Relaxed structures: Ag3Ge

Films of Ag3Ge with (11-20) faces were cut to different thicknesses. Each has the bulk's composition, and bare surfaces. The in-plane lattice was held at the bulk's, and all atoms relaxed.

Ag3Ge (P-6m2), relaxed in LDA (GPAW):
{"group": "P-6m2", "cell": {"a": 2.86, "c": 9.216}, "sites": [["Ag", "1a", 0, 0, 0], ["Ag", "2h", "1/3", "2/3", 0.2497], ["Ge", "1b", 0, 0, 0.5]]}

The (11-20) surface of Ag3Ge (P-6m2), 4.3 Å film, relaxed in LDA (GPAW):
12
Lattice="9.2161 0 0 0 4.9535 0 0 0 15.866" pbc="T T F"
Ag 2.314 0.921 6.58
Ag 6.902 0.921 6.58
Ge 4.608 2.256 6.56
Ag 0 2.484 6.604
Ag 0 0.013 7.933
Ag 2.347 3.384 7.933
Ag 6.869 3.384 7.933
Ge 4.608 4.821 7.933
Ag 2.314 0.921 9.286
Ag 6.902 0.921 9.286
Ge 4.608 2.256 9.306
Ag 0 2.484 9.262

The (11-20) surface of Ag3Ge (P-6m2), 5.7 Å film, relaxed in LDA (GPAW):
16
Lattice="9.2161 0 0 0 4.9535 0 0 0 17.299" pbc="T T F"
Ag 0 2.446 6.631
Ag 2.341 0.923 6.693
Ag 6.875 0.923 6.693
Ge 4.608 2.289 6.698
Ag 2.285 3.389 7.804
Ag 6.931 3.389 7.804
Ag 0 0.024 7.886
Ge 4.608 4.779 7.919
Ge 4.608 2.303 9.38
Ag 0 2.5 9.413
Ag 2.285 0.913 9.495
Ag 6.931 0.913 9.495
Ag 2.341 3.399 10.606
Ag 6.875 3.399 10.606
Ge 4.608 4.766 10.601
Ag 0 4.923 10.668

The (11-20) surface of Ag3Ge (P-6m2), 7.2 Å film, relaxed in LDA (GPAW):
20
Lattice="9.2161 0 0 0 4.9535 0 0 0 18.732" pbc="T T F"
Ge 4.608 2.389 6.55
Ag 2.318 0.921 6.628
Ag 6.898 0.921 6.628
Ag 0 2.458 6.651
Ge 4.608 4.881 7.675
Ag 0 0.005 7.886
Ag 2.354 3.35 7.916
Ag 6.862 3.35 7.916
Ag 2.263 0.828 9.366
Ag 6.953 0.828 9.366
Ge 4.608 2.172 9.366
Ag 0 2.551 9.366
Ag 0 0.005 10.846
Ag 2.354 3.35 10.816
Ag 6.862 3.35 10.816
Ge 4.608 4.881 11.057
Ag 2.318 0.921 12.104
Ag 6.898 0.921 12.104
Ag 0 2.458 12.081
Ge 4.608 2.389 12.182

The (11-20) surface of Ag3Ge (P-6m2), 8.6 Å film, relaxed in LDA (GPAW):
24
Lattice="9.2161 0 0 0 4.9535 0 0 0 20.165" pbc="T T F"
Ge 4.608 2.339 6.459
Ag 2.308 0.947 6.676
Ag 6.908 0.947 6.676
Ag 0 2.48 6.658
Ge 4.608 4.799 7.482
Ag 0 0.025 7.929
Ag 2.336 3.379 7.891
Ag 6.88 3.379 7.891
Ge 4.608 2.326 9.333
Ag 2.341 0.816 9.447
Ag 6.875 0.816 9.447
Ag 0 2.513 9.385
Ag 2.341 3.293 10.718
Ag 6.875 3.293 10.718
Ag 0 0.036 10.78
Ge 4.608 4.803 10.832
Ag 0 2.501 12.236
Ag 2.336 0.903 12.274
Ag 6.88 0.903 12.274
Ge 4.608 2.322 12.683
Ag 0 0.004 13.507
Ag 2.308 3.423 13.489
Ag 6.908 3.423 13.489
Ge 4.608 4.816 13.706
